Relaxed structures: Pb5Se4Te

Films of Pb5Se4Te with (11-20) faces were cut to different thicknesses. Each has the bulk's composition, and bare surfaces. Indices refer to the conventional cell of the ordered crystal (R-3m). On the cubic axes of the simpler crystal in which Se and Te aren't told apart, (11-20) is of the type {110}. The in-plane lattice was held at the bulk's, and all atoms relaxed.

The (11-20) surface of Pb5Se4Te (R-3m), 4.4 Å film, relaxed in PBEsol (VASP):
20
Lattice="17.9817 0.0002 0 -1.0587 7.4825 0 0 0 15.1816" pbc="T T F"
Te 8.991 0 6.365
Pb 14.331 0.688 6.617
Pb -0.529 3.741 6.601
Pb 2.592 6.795 6.617
Pb 6.773 2.345 6.738
Se 12.266 2.946 6.713
Se 4.657 4.536 6.713
Pb 10.15 5.138 6.738
Se 1.557 1.524 6.784
Se 15.366 5.959 6.784
Pb 10.679 1.397 8.444
Se 15.895 2.218 8.398
Se 1.028 5.265 8.398
Pb 6.244 6.086 8.444
Se 5.186 0.795 8.468
Se 11.737 6.687 8.468
Pb 0 0 8.58
Pb 3.121 3.054 8.564
Pb 13.802 4.429 8.564
Te 8.461 3.741 8.817

The (11-20) surface of Pb5Se4Te (R-3m), 6.5 Å film, relaxed in PBEsol (VASP):
30
Lattice="17.9817 0.0002 0 -1.0587 7.4825 0 0 0 17.3632" pbc="T T F"
Te 8.991 0 6.396
Pb 14.491 0.511 6.644
Se 1.56 1.514 6.61
Pb 6.624 2.33 6.579
Se 12.146 3.013 6.617
Se 4.777 4.47 6.617
Pb 10.299 5.153 6.579
Se 15.363 5.968 6.61
Pb 2.432 6.972 6.644
Pb -0.529 3.741 6.694
Pb 0 0 8.682
Se 5.141 0.762 8.682
Pb 10.603 1.416 8.682
Se 15.908 2.22 8.682
Pb 3.237 3.141 8.682
Te 8.461 3.741 8.682
Pb 13.686 4.342 8.682
Se 1.015 5.262 8.682
Pb 6.32 6.066 8.682
Se 11.782 6.721 8.682
Pb 14.491 0.511 10.72
Se 12.146 3.013 10.746
Pb -0.529 3.741 10.669
Se 4.777 4.47 10.746
Pb 2.432 6.972 10.72
Se 1.56 1.514 10.753
Pb 6.624 2.33 10.784
Pb 10.299 5.153 10.784
Se 15.363 5.968 10.753
Te 8.991 0 10.967

The (11-20) surface of Pb5Se4Te (R-3m), 8.7 Å film, relaxed in PBEsol (VASP):
40
Lattice="17.9817 0.0002 0 -1.0587 7.4825 0 0 0 19.5447" pbc="T T F"
Te 8.991 0 6.267
Se 12.299 2.992 6.532
Se 4.623 4.49 6.532
Se 1.554 1.505 6.601
Pb 6.696 2.276 6.64
Pb 10.227 5.207 6.64
Se 15.369 5.977 6.601
Pb 14.337 0.707 6.693
Pb -0.529 3.741 6.672
Pb 2.586 6.776 6.693
Pb 10.695 1.463 8.341
Pb 6.228 6.019 8.341
Pb 0 0 8.477
Se 15.894 2.236 8.533
Pb 3.118 3.009 8.466
Pb 13.805 4.473 8.466
Se 1.029 5.246 8.533
Se 5.221 0.782 8.567
Te 8.461 3.741 8.629
Se 11.702 6.701 8.567
Te 8.991 0 10.915
Se 1.559 1.505 11.012
Se 12.231 2.96 10.978
Se 4.692 4.523 10.978
Se 15.364 5.977 11.012
Pb 14.334 0.732 11.078
Pb -0.529 3.741 11.068
Pb 2.589 6.75 11.078
Pb 6.757 2.278 11.203
Pb 10.166 5.205 11.203
Pb 0 0 12.873
Pb 10.756 1.465 12.905
Se 15.899 2.236 12.944
Pb 3.115 3.034 12.851
Pb 13.808 4.448 12.851
Se 1.024 5.247 12.944
Pb 6.167 6.017 12.905
Se 5.153 0.749 13.013
Se 11.77 6.734 13.013
Te 8.461 3.741 13.278
